Relaxed structures: ScTiMn4

Biaxial strain was applied to ScTiMn4 in the (111) plane. Positive strain is tensile. The atoms and the rest of the lattice relaxed, so that the only stress is the imposed one.

ScTiMn4 (F-43m), -1% biaxial strain in the (111) plane, spin-polarized, relaxed in PBEsol:
{"group": "R3m", "cell": {"a": 4.723, "c": 11.837}, "sites": [["Mn", "3a", 0, 0, 0.3751], ["Mn", "9b", 0.1672, 0.3344, 0.2081], ["Sc", "3a", 0, 0, 0], ["Ti", "3a", 0, 0, 0.7508]]}

ScTiMn4 (F-43m), -1% biaxial strain in the (111) plane, spin-polarized, relaxed in r2SCAN (doubtful):
{"group": "R3m", "cell": {"a": 4.814, "c": 12.124}, "sites": [["Mn", "3a", 0, 0, 0.3744], ["Mn", "9b", 0.0004, 0.5002, 0.8748], ["Sc", "3a", 0, 0, 0.9994], ["Ti", "3a", 0, 0, 0.7518]]}

ScTiMn4 (F-43m), -2% biaxial strain in the (111) plane, spin-polarized, relaxed in PBEsol:
{"group": "R3m", "cell": {"a": 4.675, "c": 11.977}, "sites": [["Mn", "3a", 0, 0, 0.3748], ["Mn", "9b", 0.1672, 0.3343, 0.2079], ["Sc", "3a", 0, 0, 0.9999], ["Ti", "3a", 0, 0, 0.7517]]}

ScTiMn4 (F-43m), -2% biaxial strain in the (111) plane, spin-polarized, relaxed in r2SCAN (doubtful):
{"group": "R3m", "cell": {"a": 4.765, "c": 12.406}, "sites": [["Mn", "3a", 0, 0, 0.6258], ["Mn", "9b", 0, 0.5, 0.1257], ["Sc", "3a", 0, 0, 0.0013], ["Ti", "3a", 0, 0, 0.2459]]}

ScTiMn4 (F-43m), -3% biaxial strain in the (111) plane, spin-polarized, relaxed in PBEsol:
{"group": "R3m", "cell": {"a": 4.627, "c": 12.112}, "sites": [["Mn", "3a", 0, 0, 0.6254], ["Mn", "9b", 0.0009, 0.5004, 0.1257], ["Sc", "3a", 0, 0, 0.0002], ["Ti", "3a", 0, 0, 0.2475]]}

ScTiMn4 (F-43m), -3% biaxial strain in the (111) plane, spin-polarized, relaxed in r2SCAN (doubtful):
{"group": "R3m", "cell": {"a": 4.717, "c": 12.504}, "sites": [["Mn", "3a", 0, 0, 0.6258], ["Mn", "9b", 0.0001, 0.5, 0.1259], ["Sc", "3a", 0, 0, 0.0016], ["Ti", "3a", 0, 0, 0.2449]]}

ScTiMn4 (F-43m), -3% biaxial strain in the (111) plane, other dimensions held, spin-polarized, relaxed in PBEsol:
{"group": "R3m", "cell": {"a": 4.627, "c": 11.685}, "sites": [["Mn", "3a", 0, 0, 0.625], ["Mn", "9b", 0.0009, 0.5005, 0.1253], ["Sc", "3a", 0, 0, 0.9999], ["Ti", "3a", 0, 0, 0.2493]]}

ScTiMn4 (F-43m), -3% biaxial strain in the (111) plane, other dimensions held, spin-polarized, relaxed in r2SCAN (doubtful):
{"group": "R3m", "cell": {"a": 4.717, "c": 11.911}, "sites": [["Mn", "3a", 0, 0, 0.6255], ["Mn", "9b", 0, 0.5, 0.1253], ["Sc", "3a", 0, 0, 0.0005], ["Ti", "3a", 0, 0, 0.2482]]}
